Relaxed structures: Si

One point defect at a time was put into pure Si: Si vacancy (site 1 of 4); Li interstitial. The perfect cell has 32 atoms. Its lattice was held, and the atoms relaxed.

Si (P-1), relaxed in PBEsol (VASP):
{"group": "P-1", "cell": {"a": 3.843, "b": 6.327, "c": 7.165, "alpha": 96.5, "beta": 105.56, "gamma": 90.0}, "sites": [["Si", "2i", 0.0553, 0.8733, 0.1106], ["Si", "2i", 0.2126, 0.057, 0.4251], ["Si", "2i", 0.2729, 0.4143, 0.5459], ["Si", "2i", 0.4409, 0.3467, 0.8818]]}

A neutral Si vacancy (site 1 of 4) in Si (P-1), 32-atom cell, relaxed in PBEsol (VASP):
31
Lattice="6.9027 -5.7649 0.0009 6.1579 1.9216 6.2843 -0.7448 -7.6865 6.2834" pbc="T T T"
Si 5.901 -5.809 0.681
Si 5.798 -3.897 2.109
Si 5.802 -7.654 2.157
Si 3.44 -3.828 2.613
Si 2.763 -5.758 3.729
Si 9.548 -3.893 3.661
Si 2.702 -1.854 3.666
Si 7.254 -7.336 4.043
Si 7.207 -4.214 4.014
Si 0.385 -5.669 4.128
Si 6.925 -2.127 5.449
Si 7.092 -9.434 5.482
Si 3.27 -9.637 5.945
Si 3.604 -5.744 5.912
Si 9.928 -7.543 5.988
Si 9.885 -3.955 5.962
Si 2.268 -7.616 6.619
Si 2.253 -3.899 6.629
Si 8.942 -1.919 6.664
Si 8.459 -5.761 6.791
Si 5.174 -1.898 7.047
Si 5.349 -9.601 7.073
Si 5.791 -5.75 7.172
Si 5.195 -7.672 8.478
Si 5.142 -3.839 8.476
Si 9.655 -9.656 8.905
Si 2.822 -7.658 8.875
Si 9.58 -5.765 8.874
Si 8.902 -7.718 9.975
Si 6.539 -7.781 10.425
Si 6.304 -5.749 11.782

A neutral Li interstitial in Si (P-1), 32-atom cell, relaxed in PBEsol (VASP):
33
Lattice="6.9027 -5.7649 0.0009 6.1579 1.9216 6.2843 -0.7448 -7.6865 6.2834" pbc="T T T"
Si 6.04 -5.774 0.81
Si 5.833 -7.701 2.181
Si 5.839 -3.84 2.179
Si 3.475 -3.833 2.604
Si 3.47 0.003 2.62
Si 2.751 -5.765 3.682
Si 2.7 -1.92 3.681
Si 7.237 -7.682 4.102
Si 7.24 -3.842 4.112
Si 7.015 -9.601 5.477
Si 7.014 -5.766 5.483
Si 7.022 -1.927 5.49
Si 3.278 -5.761 5.935
Si 3.271 -1.927 5.925
Si 3.221 -9.567 5.975
Si 10.129 -3.882 5.974
Si 9.059 -9.612 6.613
Si 9.053 -1.924 6.648
Si 2.131 -7.635 6.664
Si 9.032 -5.812 6.656
Si 5.295 -9.594 7.093
Si 5.306 -5.766 7.089
Si 5.301 -1.922 7.081
Si 5.088 -7.673 8.473
Si 5.09 -3.841 8.458
Si 9.593 -9.61 8.864
Si 9.63 -5.777 8.894
Si 8.864 -11.532 9.984
Si 8.862 -7.686 9.984
Si 6.492 -7.695 10.398
Si 6.545 -3.842 10.366
Li 10.898 -9.608 11.251
Si 6.272 -5.768 11.765
